Relaxed structures: Zr2Sn2S3Se5

One point defect at a time was put into Zr2Sn2S3Se5: Sn-on-S antisite (site 3 of 3); Se vacancy (site 5 of 5); Sn-on-Se antisite (site 5 of 5). The perfect cell has 36 atoms. Its lattice was held, and the atoms relaxed.

A neutral Sn-on-S antisite (site 3 of 3) in Zr2Sn2S3Se5 (P3m1), 36-atom cell, spin-polarized, relaxed in r2SCAN+rVV10:
{"group": "P31m", "cell": {"a": 6.5, "c": 24.358}, "sites": [["S", "1a", 0, 0, 0.3143], ["S", "2b", "1/3", "2/3", 0.3143], ["S", "2b", "1/3", "2/3", 0.8093], ["S", "3c", 0, 0.6666, 0.4354], ["Se", "1a", 0, 0, 0.0645], ["Se", "1a", 0, 0, 0.56], ["Se", "2b", "1/3", "2/3", 0.0642], ["Se", "2b", "1/3", "2/3", 0.5602], ["Se", "3c", 0, 0.6666, 0.1897], ["Se", "3c", 0, 0.6707, 0.933], ["Se", "3c", 0, 0.6744, 0.6852], ["Sn", "1a", 0, 0, 0.8373], ["Sn", "3c", 0, 0.3334, 0.2552], ["Sn", "3c", 0, 0.3334, 0.4945], ["Zr", "3c", 0, 0.3333, 0.9998], ["Zr", "3c", 0, 0.3493, 0.7498]]}

A neutral Sn-on-S antisite (site 3 of 3) in Zr2Sn2S3Se5 (P3m1), 36-atom cell, spin-polarized, relaxed in rVV10 (doubtful):
{"group": "P31m", "cell": {"a": 6.605, "c": 24.115}, "sites": [["S", "1a", 0, 0, 0.3176], ["S", "2b", "1/3", "2/3", 0.3177], ["S", "2b", "1/3", "2/3", 0.8105], ["S", "3c", 0, 0.3333, 0.4323], ["Se", "1a", 0, 0, 0.0663], ["Se", "1a", 0, 0, 0.5615], ["Se", "2b", "1/3", "2/3", 0.0654], ["Se", "2b", "1/3", "2/3", 0.5617], ["Se", "3c", 0, 0.3207, 0.6843], ["Se", "3c", 0, 0.3271, 0.9316], ["Se", "3c", 0, 0.3335, 0.1883], ["Sn", "1a", 0, 0, 0.8348], ["Sn", "3c", 0, 0.6664, 0.4935], ["Sn", "3c", 0, 0.6665, 0.2565], ["Zr", "3c", 0, 0.6446, 0.7498], ["Zr", "3c", 0, 0.667, 0.0001]]}

A neutral Se vacancy (site 5 of 5) in Zr2Sn2S3Se5 (P3m1), 36-atom cell, spin-polarized, relaxed in r2SCAN+rVV10:
{"group": "P31m", "cell": {"a": 6.5, "c": 24.358}, "sites": [["S", "1a", 0, 0, 0.4357], ["S", "2b", "1/3", "2/3", 0.4357], ["S", "3c", 0, 0.3329, 0.8095], ["S", "3c", 0, 0.3335, 0.3151], ["Se", "1a", 0, 0, 0.1907], ["Se", "1a", 0, 0, 0.6866], ["Se", "2b", "1/3", "2/3", 0.1903], ["Se", "2b", "1/3", "2/3", 0.6866], ["Se", "2b", "1/3", "2/3", 0.9318], ["Se", "3c", 0, 0.3019, 0.0637], ["Se", "3c", 0, 0.3333, 0.5603], ["Sn", "3c", 0, 0.6662, 0.2561], ["Sn", "3c", 0, 0.6667, 0.4949], ["Zr", "3c", 0, 0.6148, 0.0031], ["Zr", "3c", 0, 0.6666, 0.7525]]}

A neutral Se vacancy (site 5 of 5) in Zr2Sn2S3Se5 (P3m1), 36-atom cell, spin-polarized, relaxed in rVV10 (doubtful):
{"group": "P31m", "cell": {"a": 6.605, "c": 24.115}, "sites": [["S", "1a", 0, 0, 0.4326], ["S", "2b", "1/3", "2/3", 0.4326], ["S", "3c", 0, 0.6667, 0.3185], ["S", "3c", 0, 0.6673, 0.8105], ["Se", "1a", 0, 0, 0.1896], ["Se", "1a", 0, 0, 0.6854], ["Se", "2b", "1/3", "2/3", 0.189], ["Se", "2b", "1/3", "2/3", 0.6854], ["Se", "2b", "1/3", "2/3", 0.93], ["Se", "3c", 0, 0.6667, 0.5619], ["Se", "3c", 0, 0.6968, 0.0645], ["Sn", "3c", 0, 0.3333, 0.4939], ["Sn", "3c", 0, 0.334, 0.2575], ["Zr", "3c", 0, 0.3333, 0.7528], ["Zr", "3c", 0, 0.3845, 0.0022]]}

A neutral Sn-on-Se antisite (site 5 of 5) in Zr2Sn2S3Se5 (P3m1), 36-atom cell, spin-polarized, relaxed in r2SCAN+rVV10:
{"group": "P31m", "cell": {"a": 6.5, "c": 24.358}, "sites": [["S", "1a", 0, 0, 0.4365], ["S", "2b", "1/3", "2/3", 0.4364], ["S", "3c", 0, 0.3294, 0.8106], ["S", "3c", 0, 0.3333, 0.3154], ["Se", "1a", 0, 0, 0.1909], ["Se", "1a", 0, 0, 0.6867], ["Se", "2b", "1/3", "2/3", 0.1908], ["Se", "2b", "1/3", "2/3", 0.687], ["Se", "2b", "1/3", "2/3", 0.9334], ["Se", "3c", 0, 0.3277, 0.0655], ["Se", "3c", 0, 0.3334, 0.561], ["Sn", "1a", 0, 0, 0.9142], ["Sn", "3c", 0, 0.6666, 0.2564], ["Sn", "3c", 0, 0.6666, 0.4956], ["Zr", "3c", 0, 0.6536, 0.0018], ["Zr", "3c", 0, 0.6664, 0.7525]]}

A neutral Sn-on-Se antisite (site 5 of 5) in Zr2Sn2S3Se5 (P3m1), 36-atom cell, spin-polarized, relaxed in rVV10 (doubtful):
{"group": "P31m", "cell": {"a": 6.605, "c": 24.115}, "sites": [["S", "1a", 0, 0, 0.4335], ["S", "2b", "1/3", "2/3", 0.4334], ["S", "3c", 0, 0.6667, 0.3187], ["S", "3c", 0, 0.6735, 0.8118], ["Se", "1a", 0, 0, 0.1895], ["Se", "1a", 0, 0, 0.6851], ["Se", "2b", "1/3", "2/3", 0.1893], ["Se", "2b", "1/3", "2/3", 0.6859], ["Se", "2b", "1/3", "2/3", 0.931], ["Se", "3c", 0, 0.6665, 0.5627], ["Se", "3c", 0, 0.6759, 0.0665], ["Sn", "1a", 0, 0, 0.9142], ["Sn", "3c", 0, 0.3335, 0.4946], ["Sn", "3c", 0, 0.3335, 0.2576], ["Zr", "3c", 0, 0.3333, 0.7526], ["Zr", "3c", 0, 0.3516, 0.0017]]}
